Relaxed structures: Nb5V3C3N5

The amount of Hf in Nb5V3C3N5 was varied, by putting it in place of one Nb atom (site 1 of 5) in cells of 64 and 16 atoms. In each cell the atoms and the lattice relaxed.

Nb5V3C3N5 (P3m1), relaxed in PBEsol (our DFT code):
{"group": "P3m1", "cell": {"a": 2.901, "c": 22.108}, "sites": [["C", "1b", "1/3", "2/3", 0.2601], ["C", "1b", "1/3", "2/3", 0.6225], ["C", "1b", "1/3", "2/3", 0.9989], ["N", "1b", "1/3", "2/3", 0.1291], ["N", "1b", "1/3", "2/3", 0.3771], ["N", "1b", "1/3", "2/3", 0.5046], ["N", "1b", "1/3", "2/3", 0.7405], ["N", "1b", "1/3", "2/3", 0.8679], ["Nb", "1c", "2/3", "1/3", 0.0635], ["Nb", "1c", "2/3", "1/3", 0.1943], ["Nb", "1c", "2/3", "1/3", 0.4408], ["Nb", "1c", "2/3", "1/3", 0.8041], ["Nb", "1c", "2/3", "1/3", 0.9345], ["V", "1c", "2/3", "1/3", 0.3171], ["V", "1c", "2/3", "1/3", 0.5644], ["V", "1c", "2/3", "1/3", 0.6807]]}

Nb5V3C3N5 (P3m1), relaxed in r2SCAN+D3(BJ)-ATM (our DFT code):
{"group": "P3m1", "cell": {"a": 2.915, "c": 22.179}, "sites": [["C", "1b", "1/3", "2/3", 0.2603], ["C", "1b", "1/3", "2/3", 0.6225], ["C", "1b", "1/3", "2/3", 0.9989], ["N", "1b", "1/3", "2/3", 0.1291], ["N", "1b", "1/3", "2/3", 0.3772], ["N", "1b", "1/3", "2/3", 0.5046], ["N", "1b", "1/3", "2/3", 0.7405], ["N", "1b", "1/3", "2/3", 0.8679], ["Nb", "1c", "2/3", "1/3", 0.0633], ["Nb", "1c", "2/3", "1/3", 0.1944], ["Nb", "1c", "2/3", "1/3", 0.4408], ["Nb", "1c", "2/3", "1/3", 0.8041], ["Nb", "1c", "2/3", "1/3", 0.9346], ["V", "1c", "2/3", "1/3", 0.3168], ["V", "1c", "2/3", "1/3", 0.5647], ["V", "1c", "2/3", "1/3", 0.6803]]}

Nb5V3C3N5 (P3m1), relaxed in HSE06 (our DFT code):
{"group": "P3m1", "cell": {"a": 2.904, "c": 22.053}, "sites": [["C", "1b", "1/3", "2/3", 0.2605], ["C", "1b", "1/3", "2/3", 0.6225], ["C", "1b", "1/3", "2/3", 0.9989], ["N", "1b", "1/3", "2/3", 0.1291], ["N", "1b", "1/3", "2/3", 0.3773], ["N", "1b", "1/3", "2/3", 0.5046], ["N", "1b", "1/3", "2/3", 0.7404], ["N", "1b", "1/3", "2/3", 0.868], ["Nb", "1c", "2/3", "1/3", 0.0632], ["Nb", "1c", "2/3", "1/3", 0.1945], ["Nb", "1c", "2/3", "1/3", 0.4408], ["Nb", "1c", "2/3", "1/3", 0.804], ["Nb", "1c", "2/3", "1/3", 0.9346], ["V", "1c", "2/3", "1/3", 0.3166], ["V", "1c", "2/3", "1/3", 0.565], ["V", "1c", "2/3", "1/3", 0.68]]}

Nb5V3C3N5 (P3m1), relaxed in WC (SIESTA):
{"group": "P3m1", "cell": {"a": 2.912, "c": 22.2}, "sites": [["C", "1b", "1/3", "2/3", 0.26], ["C", "1b", "1/3", "2/3", 0.6226], ["C", "1b", "1/3", "2/3", 0.9989], ["N", "1b", "1/3", "2/3", 0.129], ["N", "1b", "1/3", "2/3", 0.3771], ["N", "1b", "1/3", "2/3", 0.5045], ["N", "1b", "1/3", "2/3", 0.7407], ["N", "1b", "1/3", "2/3", 0.868], ["Nb", "1c", "2/3", "1/3", 0.0635], ["Nb", "1c", "2/3", "1/3", 0.1942], ["Nb", "1c", "2/3", "1/3", 0.4407], ["Nb", "1c", "2/3", "1/3", 0.8043], ["Nb", "1c", "2/3", "1/3", 0.9345], ["V", "1c", "2/3", "1/3", 0.317], ["V", "1c", "2/3", "1/3", 0.5644], ["V", "1c", "2/3", "1/3", 0.6807]]}

Hf substituting for Nb (site 1 of 5) in Nb5V3C3N5 (P3m1), 5% Hf, relaxed in r2SCAN (our DFT code):
{"group": "P3m1", "cell": {"a": 5.853, "c": 22.231}, "sites": [["C", "1b", "1/3", "2/3", 0.2606], ["C", "1b", "1/3", "2/3", 0.6225], ["C", "1b", "1/3", "2/3", 0.9992], ["C", "3d", 0.3333, 0.1667, 0.6225], ["C", "3d", 0.3342, 0.1671, 0.2606], ["C", "3d", 0.3364, 0.1682, 0.9975], ["Hf", "1a", 0, 0, 0.0646], ["N", "1b", "1/3", "2/3", 0.1284], ["N", "1b", "1/3", "2/3", 0.3775], ["N", "1b", "1/3", "2/3", 0.5045], ["N", "1b", "1/3", "2/3", 0.7405], ["N", "1b", "1/3", "2/3", 0.8672], ["N", "3d", 0.3331, 0.1665, 0.7405], ["N", "3d", 0.3331, 0.1666, 0.3775], ["N", "3d", 0.3334, 0.1667, 0.5045], ["N", "3d", 0.334, 0.167, 0.8675], ["N", "3d", 0.3358, 0.1679, 0.1303], ["Nb", "1a", 0, 0, 0.1952], ["Nb", "1a", 0, 0, 0.4409], ["Nb", "1a", 0, 0, 0.8039], ["Nb", "1a", 0, 0, 0.9343], ["Nb", "3d", 0, 0.5, 0.4409], ["Nb", "3d", 0.0001, 0.5, 0.8039], ["Nb", "3d", 0.5004, 0.0008, 0.1945], ["Nb", "3d", 0.5004, 0.0008, 0.0629], ["Nb", "3d", 0.5006, 0.0011, 0.9344], ["V", "1a", 0, 0, 0.3171], ["V", "1a", 0, 0, 0.5648], ["V", "1a", 0, 0, 0.6803], ["V", "3d", 0.0001, 0.5001, 0.6802], ["V", "3d", 0.0004, 0.5002, 0.317], ["V", "3d", 0.5001, 0.0001, 0.5648]]}

Hf substituting for Nb (site 1 of 5) in Nb5V3C3N5 (P3m1), 5% Hf, relaxed in PBEsol (our DFT code):
{"group": "P3m1", "cell": {"a": 5.809, "c": 22.125}, "sites": [["C", "1b", "1/3", "2/3", 0.2605], ["C", "1b", "1/3", "2/3", 0.6225], ["C", "1b", "1/3", "2/3", 0.9991], ["C", "3d", 0.3333, 0.1667, 0.6225], ["C", "3d", 0.3341, 0.1671, 0.2605], ["C", "3d", 0.3369, 0.1685, 0.9974], ["Hf", "1a", 0, 0, 0.0645], ["N", "1b", "1/3", "2/3", 0.1285], ["N", "1b", "1/3", "2/3", 0.3774], ["N", "1b", "1/3", "2/3", 0.5046], ["N", "1b", "1/3", "2/3", 0.7403], ["N", "1b", "1/3", "2/3", 0.8672], ["N", "3d", 0.333, 0.1665, 0.7404], ["N", "3d", 0.3332, 0.1666, 0.3774], ["N", "3d", 0.3334, 0.1667, 0.5046], ["N", "3d", 0.334, 0.167, 0.8675], ["N", "3d", 0.3364, 0.1682, 0.1303], ["Nb", "1a", 0, 0, 0.195], ["Nb", "1a", 0, 0, 0.4409], ["Nb", "1a", 0, 0, 0.804], ["Nb", "1a", 0, 0, 0.934], ["Nb", "3d", 0, 0.5, 0.4409], ["Nb", "3d", 0.0001, 0.5, 0.8039], ["Nb", "3d", 0.5003, 0.0006, 0.1945], ["Nb", "3d", 0.5004, 0.0008, 0.9342], ["Nb", "3d", 0.5005, 0.0009, 0.0632], ["V", "1a", 0, 0, 0.3174], ["V", "1a", 0, 0, 0.5645], ["V", "1a", 0, 0, 0.6806], ["V", "3d", 0.0001, 0.5, 0.6806], ["V", "3d", 0.0002, 0.5001, 0.3173], ["V", "3d", 0.5, 0.0001, 0.5644]]}

Hf substituting for Nb (site 1 of 5) in Nb5V3C3N5 (P3m1), 5% Hf, relaxed in r2SCAN+D3(BJ)-ATM (our DFT code):
{"group": "P3m1", "cell": {"a": 5.84, "c": 22.191}, "sites": [["C", "1b", "1/3", "2/3", 0.2606], ["C", "1b", "1/3", "2/3", 0.6225], ["C", "1b", "1/3", "2/3", 0.9992], ["C", "3d", 0.3333, 0.1667, 0.6225], ["C", "3d", 0.3342, 0.1671, 0.2607], ["C", "3d", 0.3364, 0.1682, 0.9975], ["Hf", "1a", 0, 0, 0.0646], ["N", "1b", "1/3", "2/3", 0.1284], ["N", "1b", "1/3", "2/3", 0.3775], ["N", "1b", "1/3", "2/3", 0.5046], ["N", "1b", "1/3", "2/3", 0.7404], ["N", "1b", "1/3", "2/3", 0.8672], ["N", "3d", 0.3331, 0.1665, 0.7404], ["N", "3d", 0.3331, 0.1666, 0.3775], ["N", "3d", 0.3334, 0.1667, 0.5046], ["N", "3d", 0.334, 0.167, 0.8675], ["N", "3d", 0.3357, 0.1679, 0.1303], ["Nb", "1a", 0, 0, 0.1952], ["Nb", "1a", 0, 0, 0.4409], ["Nb", "1a", 0, 0, 0.8039], ["Nb", "1a", 0, 0, 0.9343], ["Nb", "3d", 0, 0.5, 0.4409], ["Nb", "3d", 0.0001, 0.5, 0.8038], ["Nb", "3d", 0.5004, 0.0007, 0.1946], ["Nb", "3d", 0.5004, 0.0008, 0.0629], ["Nb", "3d", 0.5006, 0.0011, 0.9344], ["V", "1a", 0, 0, 0.3171], ["V", "1a", 0, 0, 0.5648], ["V", "1a", 0, 0, 0.6802], ["V", "3d", 0.0002, 0.5001, 0.6802], ["V", "3d", 0.0005, 0.5002, 0.317], ["V", "3d", 0.5001, 0.0001, 0.5648]]}

Hf substituting for Nb (site 1 of 5) in Nb5V3C3N5 (P3m1), 20% Hf, relaxed in r2SCAN (our DFT code):
16
Lattice="2.9397 0 0 -1.4699 2.5459 0 0 0 22.2559" pbc="T T T"
Hf 1.47 0.849 1.409
N 0 1.697 2.92
Nb 1.47 0.849 4.352
C 0 1.697 5.819
V 1.47 0.849 7.066
N 0 1.697 8.415
Nb 1.47 0.849 9.82
N 0 1.697 11.231
V 1.47 0.849 12.571
C 0 1.697 13.853
V 1.47 0.849 15.135
N 0 1.697 16.473
Nb 1.47 0.849 17.882
N 0 1.697 19.285
Nb 1.47 0.849 20.779
C 0 1.697 22.165

Hf substituting for Nb (site 1 of 5) in Nb5V3C3N5 (P3m1), 20% Hf, relaxed in PBEsol (our DFT code):
16
Lattice="2.9173 0 0 -1.4587 2.5265 0 0 0 22.1591" pbc="T T T"
Hf 1.459 0.842 1.409
N 0 1.684 2.921
Nb 1.459 0.842 4.333
C 0 1.684 5.796
V 1.459 0.842 7.046
N 0 1.684 8.378
Nb 1.459 0.842 9.778
N 0 1.684 11.185
V 1.459 0.842 12.508
C 0 1.684 13.792
V 1.459 0.842 15.076
N 0 1.684 16.397
Nb 1.459 0.842 17.802
N 0 1.684 19.196
Nb 1.459 0.842 20.681
C 0 1.684 22.056

Hf substituting for Nb (site 1 of 5) in Nb5V3C3N5 (P3m1), 20% Hf, relaxed in r2SCAN+D3(BJ)-ATM (our DFT code):
16
Lattice="2.9328 0 0 -1.4664 2.5399 0 0 0 22.2161" pbc="T T T"
Hf 1.466 0.847 1.408
N 0 1.693 2.915
Nb 1.466 0.847 4.345
C 0 1.693 5.81
V 1.466 0.847 7.055
N 0 1.693 8.399
Nb 1.466 0.847 9.802
N 0 1.693 11.213
V 1.466 0.847 12.549
C 0 1.693 13.828
V 1.466 0.847 15.108
N 0 1.693 16.441
Nb 1.466 0.847 17.849
N 0 1.693 19.25
Nb 1.466 0.847 20.742
C 0 1.693 22.125

Hf substituting for Nb (site 1 of 5) in Nb5V3C3N5 (P3m1), 20% Hf, relaxed in HSE06 (our DFT code):
16
Lattice="2.9231 0 0 -1.4616 2.5315 0 0 0 22.1045" pbc="T T T"
Hf 1.462 0.844 1.399
N 0 1.688 2.912
Nb 1.462 0.844 4.333
C 0 1.688 5.79
V 1.462 0.844 7.018
N 0 1.688 8.361
Nb 1.462 0.844 9.754
N 0 1.688 11.158
V 1.462 0.844 12.489
C 0 1.688 13.756
V 1.462 0.844 15.023
N 0 1.688 16.353
Nb 1.462 0.844 17.753
N 0 1.688 19.151
Nb 1.462 0.844 20.632
C 0 1.688 22.006

Hf substituting for Nb (site 1 of 5) in Nb5V3C3N5 (P3m1), 20% Hf, relaxed in WC (SIESTA):
16
Lattice="2.9292 0 0 -1.4646 2.5367 0 0 0 22.2412" pbc="T T T"
Hf 1.465 0.846 1.413
N 0 1.691 2.922
Nb 1.465 0.846 4.345
C 0 1.691 5.812
V 1.465 0.846 7.067
N 0 1.691 8.407
Nb 1.465 0.846 9.813
N 0 1.691 11.224
V 1.465 0.846 12.555
C 0 1.691 13.844
V 1.465 0.846 15.134
N 0 1.691 16.463
Nb 1.465 0.846 17.873
N 0 1.691 19.272
Nb 1.465 0.846 20.761
C 0 1.691 22.144
